Tetragonal KSb2NbO6 from first principles

KSb2NbO6 was modelled from NaBi2NbO6 (P4mm; itself made from SrTiO3 by substitution) by replacing Bi by Sb, then replacing Na by K.

PBE+D3(BJ): plane-wave DFT (VASP), gave the structure
G0W0@PBE: many-body GW (VASP), at the PBE+D3(BJ) geometry

Computing times, on virtual CPUs of a shared server
Method | k-points | One run
PBE+D3(BJ) (VASP) | 7×7×3 | 1.8 min on 1 CPU
r2SCAN+rVV10 (VASP) | 7×7×3 | 5.5 min on 1 CPU
HSE06 (VASP) | 4×4×2 | 5.4 min on 6 CPUs
G0W0@PBE (VASP) | 3×3×1 | 4.5 min on 12 CPUs
One run is the wall time to compute the 10-atom cell from scratch, at fixed geometry with those k-points, plus any analysis of its bands, orbitals and charges, which differs between methods.

A machine-learned potential finds that this structure, once disturbed, distorts and gains at least 167 meV per atom. The G0W0@PBE k-mesh misses a band edge, which was reached by a step of 0.09 eV along the PBE+D3(BJ) bands. In PBE+D3(BJ), the conduction edge lies off the points of symmetry and was only roughly located, which at times puts the electron mass 10% or more off.

The crystal is tetragonal (P4mm). Its primitive cell in JSON:
{"lattice_angstrom": [[3.8105, 0.0, 0.0], [0.0, 3.8105, 0.0], [0.0, 0.0, 10.8933]], "species": ["O", "O", "O", "O", "O", "O", "K", "Nb", "Sb", "Sb"], "fractional": [[0.0, 0.5, 0.2498], [0.5, 0.0, 0.2498], [0.5, 0.5, 0.9772], [0.0, 0.5, 0.6696], [0.5, 0.0, 0.6696], [0.5, 0.5, 0.4607], [0.0, 0.0, 0.0647], [0.5, 0.5, 0.2944], [0.5, 0.5, 0.7971], [0.0, 0.0, 0.5672]]}

Property | Method and value
Band gap (eV) | PBE+D3(BJ) gives 0.74, G0W0@PBE gives 1.51
Formation energy (eV/atom) | PBE+D3(BJ) gives −1.740
Volume per atom (Å³) | PBE+D3(BJ) gives 15.82
Harmonic-mean electron mass (m_e) | PBE+D3(BJ) gives 0.559

In PBE+D3(BJ) the gap is indirect; the valence edge is mainly O p; the conduction edge is mainly Sb p. In GPAW, PBE+D3(BJ) gives a band gap of 0.83 eV.

At 0 K, PBE+D3(BJ) finds it unstable, with imaginary vibration at the zone centre (down to 135i cm⁻¹).